Relaxed structures: Au7Cu

One point defect at a time was put into Au7Cu: Au vacancy (site 3 of 4); O interstitial. The perfect cell has 24 atoms. Its lattice was held, and the atoms relaxed.

Au7Cu (C2/m), relaxed in PBE (VASP):
{"group": "C2/m", "cell": {"a": 9.751, "b": 2.966, "c": 9.827, "beta": 103.55}, "sites": [["Au", "2c", 0, 0, 0.5], ["Au", "4i", 0.0124, 0.5, 0.7655], ["Au", "4i", 0.2313, 0.5, 0.1168], ["Au", "4i", 0.2443, 0, 0.3719], ["Cu", "2a", 0, 0, 0]]}

A neutral Au vacancy (site 3 of 4) in Au7Cu (C2/m), 24-atom cell, relaxed in PBE (VASP):
23
Lattice="4.874 -4.4484 -0.1317 -4.874 -4.4484 0.1317 2.0441 0 -9.6118" pbc="T T T"
Au 4.056 -4.448 -8.573
Au -0.813 -5.92 -8.451
Au -0.813 -2.977 -8.451
Au 1.456 -4.448 -7.354
Au 1.455 -7.419 -7.34
Au 1.455 -1.478 -7.34
Au 3.69 -5.931 -6.094
Au 3.69 -2.966 -6.094
Au -1.183 -4.448 -5.965
Au 1.031 -5.908 -4.756
Au 1.031 -2.988 -4.756
Au -3.822 -4.448 -4.643
Au 3.247 -4.448 -3.638
Au -1.58 -5.916 -3.492
Au -1.58 -2.981 -3.492
Au 0.578 -7.38 -2.244
Au 0.578 -1.516 -2.244
Au 2.776 -5.914 -1.24
Au 2.776 -2.983 -1.24
Au -1.955 -4.448 -1.098
Cu 4.812 -4.448 -0.145
Cu -0.011 -5.945 -0.009
Cu -0.011 -2.952 -0.009

A neutral O interstitial in Au7Cu (C2/m), 24-atom cell, relaxed in PBE (VASP):
25
Lattice="4.874 -4.4484 -0.1317 -4.874 -4.4484 0.1317 2.0441 0 -9.6118" pbc="T T T"
Cu 2.041 -3.025 -9.587
Cu 2.142 -5.728 -9.485
Cu 2.142 -0.322 -9.485
Au 4.208 -4.494 -8.449
Au -0.666 -6.004 -8.318
Au -0.697 -3.025 -8.339
Au 1.561 -7.473 -7.268
Au 1.535 -4.482 -7.276
Au 1.535 -1.568 -7.276
Au 3.712 -5.988 -6.058
Au 3.708 -3.025 -6.036
Au -1.162 -4.511 -5.926
Au 1.046 -5.957 -4.855
Au 1.046 -0.093 -4.855
Au 1.025 -3.025 -4.775
Au 3.195 -4.495 -3.613
Au -1.679 -6.003 -3.481
Au -1.602 -3.025 -3.504
Au 0.674 -7.473 -2.554
Au 0.479 -4.579 -2.308
Au 0.479 -1.47 -2.308
Au 2.787 -5.983 -1.158
Au 2.453 -3.025 -1.225
Au -2.087 -4.515 -1.027
O -0.28 -7.473 -0.593
